Relaxed structures: SnF2

Films of SnF2 with (001) faces were cut to different thicknesses. Each has the bulk's composition, and bare surfaces. The in-plane lattice was held at the bulk's, and all atoms relaxed.

SnF2 (P41212), relaxed in PBE (Quantum ESPRESSO):
{"group": "P4_12_12", "cell": {"a": 5.267, "c": 8.52}, "sites": [["F", "8b", 0.1435, 0.2592, 0.1701], ["Sn", "4a", 0.0007, 0.0007, 0]]}

The (001) surface of SnF2 (P41212), 6.4 Å film, relaxed in PBE (Quantum ESPRESSO):
9
Lattice="5.2655 0 0 0 5.2655 0 0 0 18.617" pbc="T T F"
F 0.865 1.401 7.363
Sn 2.761 2.352 7.443
F 3.794 4.388 7.849
F 1.573 3.352 9.151
Sn 5.229 5.229 9.308
F 3.352 1.573 9.466
F 4.388 3.794 10.768
Sn 2.352 2.761 11.174
F 1.401 0.865 11.254

The (001) surface of SnF2 (P41212), 8.5 Å film, relaxed in PBE (Quantum ESPRESSO):
12
Lattice="5.2655 0 0 0 5.2655 0 0 0 20.746" pbc="T T F"
Sn 2.648 2.633 6.819
F 1.038 1.031 7.206
F 4.259 4.234 7.203
F 3.664 1.61 8.344
F 1.635 3.656 8.345
Sn 0.015 5.265 8.725
Sn 2.618 2.632 12.021
F 0.998 1.024 12.401
F 4.234 4.242 12.402
F 3.639 1.602 13.543
F 1.594 3.664 13.54
Sn 5.25 0 13.927

The (001) surface of SnF2 (P41212), 10.6 Å film, relaxed in PBE (Quantum ESPRESSO):
15
Lattice="5.2655 0 0 0 5.2655 0 0 0 22.875" pbc="T T F"
Sn 2.403 2.724 7.269
F 0.622 1.329 7.71
F 3.926 4.402 7.678
F 1.36 3.922 8.626
F 3.191 1.836 9.018
Sn 5.026 0.104 9.233
F 4.833 2.524 11.311
Sn 2.769 2.496 11.438
F 2.742 0.432 11.564
Sn 5.161 0.239 13.642
F 3.429 2.074 13.857
F 1.344 3.906 14.249
F 0.863 1.34 15.197
F 3.936 4.644 15.165
Sn 2.541 2.863 15.606
